Relaxed structures: Si2CGe

The amount of B in Si2CGe was varied, by putting it in place of one C atom (site 2 of 2) in cells of 32 and 16 atoms. In each cell the atoms and the lattice relaxed.

Si2CGe (P3m1), relaxed in PBEsol (Quantum ESPRESSO):
{"group": "P3m1", "cell": {"a": 3.417, "c": 11.82}, "sites": [["C", "1a", 0, 0, 0.2291], ["C", "1c", "2/3", "1/3", 0.0231], ["Ge", "1b", "1/3", "2/3", 0.7783], ["Ge", "1c", "2/3", "1/3", 0.4852], ["Si", "1a", 0, 0, 0.3894], ["Si", "1b", "1/3", "2/3", 0.9803], ["Si", "1c", "2/3", "1/3", 0.1835], ["Si", "1c", "2/3", "1/3", 0.6831]]}

B substituting for C (site 2 of 2) in Si2CGe (P3m1), 12.5% B, relaxed in PBEsol (Quantum ESPRESSO):
{"group": "P3m1", "cell": {"a": 6.871, "c": 11.864}, "sites": [["B", "1a", 0, 0, 0.0186], ["C", "1c", "2/3", "1/3", 0.2298], ["C", "3d", 0.1684, 0.3367, 0.2319], ["C", "3d", 0.5012, 0.0025, 0.0229], ["Ge", "1a", 0, 0, 0.486], ["Ge", "1b", "1/3", "2/3", 0.776], ["Ge", "3d", 0.3369, 0.1684, 0.7773], ["Ge", "3d", 0.5003, 0.0005, 0.4851], ["Si", "1a", 0, 0, 0.1838], ["Si", "1a", 0, 0, 0.6849], ["Si", "1b", "1/3", "2/3", 0.9792], ["Si", "1c", "2/3", "1/3", 0.3897], ["Si", "3d", 0.0018, 0.5009, 0.1832], ["Si", "3d", 0.1671, 0.3343, 0.391], ["Si", "3d", 0.3375, 0.1687, 0.98], ["Si", "3d", 0.5005, 0.001, 0.6818]]}

B substituting for C (site 2 of 2) in Si2CGe (P3m1), 25% B, relaxed in PBEsol (Quantum ESPRESSO):
16
Lattice="3.44 0 0 -1.72 2.9791 0 0 0 23.9006" pbc="T T T"
B 0 1.986 0.222
Si 0 1.986 2.207
C 1.72 0.993 2.855
Si 1.72 0.993 4.713
Ge 0 1.986 5.876
Si 0 1.986 8.213
Ge 0 0 9.317
Si 0 0 11.703
C 0 1.986 12.217
Si 0 1.986 14.115
C 1.72 0.993 14.649
Si 1.72 0.993 16.553
Ge 0 1.986 17.679
Si 0 1.986 20.031
Ge 0 0 21.235
Si 0 0 23.693
